Relaxed structures: TiNbCu2

Films of TiNbCu2 were cut with (001) or (100) faces. Each has the bulk's composition, and bare surfaces. Indices refer to the conventional cell of the ordered crystal (P2/m). The in-plane lattice was held at the bulk's, and all atoms relaxed.

The (001) surface of TiNbCu2 (P2/m), 8.8 Å film, relaxed in PBEsol (GPAW):
8
Lattice="2.6569 0 0 0 4.7914 0 0 0 19.6132" pbc="T T F"
Cu 0 1.562 6.512
Nb 1.328 3.924 6.547
Ti 1.328 0.892 8.664
Cu 0 3.201 8.75
Cu 0 1.556 10.863
Ti 1.328 3.866 10.95
Nb 1.328 0.834 13.067
Cu 0 3.196 13.101
